Relaxed structures: GeSi3

A uniaxial stress strained GeSi3 along [0001]. Positive strain is tensile. The atoms and the rest of the lattice relaxed, so that the only stress is the imposed one.

GeSi3 (P3m1), -1.6% uniaxial strain along [0001], relaxed in PBE (GPAW):
{"group": "P3m1", "cell": {"a": 3.912, "c": 6.343}, "sites": [["Ge", "1b", "1/3", "2/3", 0.0622], ["Si", "1b", "1/3", "2/3", 0.4432], ["Si", "1c", "2/3", "1/3", 0.5613], ["Si", "1c", "2/3", "1/3", 0.9333]]}

GeSi3 (P3m1), -0.8% uniaxial strain along [0001], relaxed in PBE (GPAW):
{"group": "P3m1", "cell": {"a": 3.907, "c": 6.395}, "sites": [["Ge", "1b", "1/3", "2/3", 0.0627], ["Si", "1b", "1/3", "2/3", 0.4426], ["Si", "1c", "2/3", "1/3", 0.562], ["Si", "1c", "2/3", "1/3", 0.9327]]}

GeSi3 (P3m1), +0.8% uniaxial strain along [0001], relaxed in PBE (GPAW):
{"group": "P3m1", "cell": {"a": 3.899, "c": 6.498}, "sites": [["Ge", "1b", "1/3", "2/3", 0.0637], ["Si", "1b", "1/3", "2/3", 0.4415], ["Si", "1c", "2/3", "1/3", 0.5632], ["Si", "1c", "2/3", "1/3", 0.9316]]}

GeSi3 (P3m1), +1.6% uniaxial strain along [0001], relaxed in PBE (GPAW):
{"group": "P3m1", "cell": {"a": 3.895, "c": 6.55}, "sites": [["Ge", "1b", "1/3", "2/3", 0.0642], ["Si", "1b", "1/3", "2/3", 0.441], ["Si", "1c", "2/3", "1/3", 0.5637], ["Si", "1c", "2/3", "1/3", 0.9311]]}

GeSi3 (P3m1), +1.6% uniaxial strain along [0001], other dimensions held, relaxed in PBE (GPAW):
{"group": "P3m1", "cell": {"a": 3.903, "c": 6.55}, "sites": [["Ge", "1b", "1/3", "2/3", 0.064], ["Si", "1b", "1/3", "2/3", 0.4412], ["Si", "1c", "2/3", "1/3", 0.5636], ["Si", "1c", "2/3", "1/3", 0.9313]]}
